Relaxed structures: LaSc2Ga2

Films of LaSc2Ga2 with (100) faces were cut to different thicknesses. Each has the bulk's composition, and bare surfaces. Indices refer to the conventional cell of the ordered crystal (I4/mmm). The in-plane lattice was held at the bulk's, and all atoms relaxed.

LaSc2Ga2 (I4/mmm), relaxed in r2SCAN+SOC:
{"group": "I4/mmm", "cell": {"a": 4.438, "c": 12.285}, "sites": [["Ga", "4e", 0, 0, 0.3974], ["La", "2a", 0, 0, 0], ["Sc", "4d", 0, 0.5, 0.25]]}

The (100) surface of LaSc2Ga2 (I4/mmm), 4.4 Å film, relaxed in r2SCAN:
10
Lattice="4.4381 0 0 0 12.2897 0 0 0 15.19" pbc="T T F"
La 2.219 6.145 6.354
Sc 0 2.817 6.508
Sc 0 9.473 6.508
Ga 2.219 1.232 7.08
Ga 2.219 11.058 7.08
Ga 0 4.913 8.11
Ga 0 7.377 8.11
Sc 2.219 3.328 8.682
Sc 2.219 8.962 8.682
La 0 0 8.836

The (100) surface of LaSc2Ga2 (I4/mmm), 4.4 Å film, relaxed in PBEsol:
10
Lattice="4.3801 0 0 0 12.1689 0 0 0 15.19" pbc="T T F"
Sc 0 2.883 6.505
La 2.19 6.084 6.489
Sc 0 9.286 6.505
Ga 2.19 1.234 6.935
Ga 2.19 10.935 6.935
Ga 0 4.85 8.255
Ga 0 7.319 8.255
La 0 0 8.701
Sc 2.19 3.201 8.685
Sc 2.19 8.967 8.685

The (100) surface of LaSc2Ga2 (I4/mmm), 4.4 Å film, relaxed in r2SCAN+SOC:
10
Lattice="4.4387 0 0 0 12.2841 0 0 0 15.19" pbc="T T F"
La 2.219 6.142 6.351
Sc 0 2.814 6.507
Sc 0 9.47 6.507
Ga 2.219 1.232 7.084
Ga 2.219 11.052 7.084
Ga 0 4.91 8.106
Ga 0 7.374 8.106
Sc 2.219 3.328 8.683
Sc 2.219 8.956 8.683
La 0 0 8.839

The (100) surface of LaSc2Ga2 (I4/mmm), 6.6 Å film, relaxed in r2SCAN:
15
Lattice="4.4381 0 0 0 12.2897 0 0 0 17.3801" pbc="T T F"
Sc 0 2.939 6.456
Sc 0 9.351 6.456
Ga 2.219 1.229 6.621
Ga 2.219 11.061 6.621
La 2.219 6.145 6.743
La 0 0 8.69
Sc 2.219 3.029 8.69
Ga 0 4.849 8.69
Ga 0 7.44 8.69
Sc 2.219 9.261 8.69
La 2.219 6.145 10.637
Ga 2.219 1.229 10.759
Ga 2.219 11.061 10.759
Sc 0 2.939 10.924
Sc 0 9.351 10.924

The (100) surface of LaSc2Ga2 (I4/mmm), 6.6 Å film, relaxed in PBEsol:
15
Lattice="4.3801 0 0 0 12.1689 0 0 0 17.3801" pbc="T T F"
Sc 0 2.98 6.48
Sc 0 9.189 6.48
Ga 2.19 1.236 6.677
La 2.19 6.084 6.745
Ga 2.19 10.933 6.677
La 0 0 8.69
Sc 2.19 3.052 8.69
Ga 0 4.818 8.69
Ga 0 7.351 8.69
Sc 2.19 9.117 8.69
La 2.19 6.084 10.635
Ga 2.19 1.236 10.703
Ga 2.19 10.933 10.703
Sc 0 2.98 10.9
Sc 0 9.189 10.9

The (100) surface of LaSc2Ga2 (I4/mmm), 6.6 Å film, relaxed in r2SCAN+SOC:
15
Lattice="4.4387 0 0 0 12.2841 0 0 0 17.3801" pbc="T T F"
Sc 0 2.942 6.456
Sc 0 9.342 6.456
Ga 2.219 1.23 6.625
Ga 2.219 11.054 6.625
La 2.219 6.142 6.741
La 0 0 8.69
Sc 2.219 3.033 8.69
Ga 0 4.847 8.69
Ga 0 7.437 8.69
Sc 2.219 9.251 8.69
La 2.219 6.142 10.639
Ga 2.219 1.23 10.755
Ga 2.219 11.054 10.755
Sc 0 2.942 10.924
Sc 0 9.342 10.924

The (100) surface of LaSc2Ga2 (I4/mmm), 8.8 Å film, relaxed in r2SCAN:
20
Lattice="4.4381 0 0 0 12.2897 0 0 0 19.5701" pbc="T T F"
Sc 0 2.897 6.466
Sc 0 9.393 6.466
Ga 2.219 1.207 6.715
La 2.219 6.145 6.697
Ga 2.219 11.083 6.715
Ga 0 4.836 8.516
Ga 0 7.453 8.516
Sc 2.219 3.057 8.65
Sc 2.219 9.232 8.65
La 0 0 8.794
La 2.219 6.145 10.776
Sc 0 3.087 10.92
Sc 0 9.202 10.92
Ga 2.219 1.309 11.054
Ga 2.219 10.981 11.054
La 0 0 12.873
Ga 0 4.938 12.855
Ga 0 7.352 12.855
Sc 2.219 3.248 13.104
Sc 2.219 9.042 13.104

The (100) surface of LaSc2Ga2 (I4/mmm), 8.8 Å film, relaxed in PBEsol:
20
Lattice="4.3801 0 0 0 12.1689 0 0 0 19.5701" pbc="T T F"
Sc 0 2.974 6.486
Sc 0 9.195 6.486
Ga 2.19 1.218 6.716
La 2.19 6.084 6.729
Ga 2.19 10.951 6.716
Ga 0 4.807 8.598
Ga 0 7.362 8.598
Sc 2.19 3.048 8.654
Sc 2.19 9.121 8.654
La 0 0 8.75
La 2.19 6.084 10.82
Sc 0 3.036 10.917
Sc 0 9.133 10.917
Ga 2.19 1.278 10.972
Ga 2.19 10.891 10.972
La 0 0 12.841
Ga 0 4.867 12.854
Ga 0 7.302 12.854
Sc 2.19 3.111 13.084
Sc 2.19 9.058 13.084

The (100) surface of LaSc2Ga2 (I4/mmm), 8.8 Å film, relaxed in r2SCAN+SOC:
20
Lattice="4.4387 0 0 0 12.2841 0 0 0 19.5701" pbc="T T F"
Sc 0 2.899 6.464
Sc 0 9.385 6.464
Ga 2.219 1.207 6.713
La 2.219 6.142 6.695
Ga 2.219 11.077 6.713
Ga 0 4.835 8.518
Ga 0 7.449 8.518
Sc 2.219 3.057 8.65
Sc 2.219 9.227 8.65
La 0 0 8.792
La 2.219 6.142 10.778
Sc 0 3.085 10.92
Sc 0 9.199 10.92
Ga 2.219 1.307 11.052
Ga 2.219 10.977 11.052
La 0 0 12.875
Ga 0 4.935 12.857
Ga 0 7.349 12.857
Sc 2.219 3.243 13.106
Sc 2.219 9.041 13.106
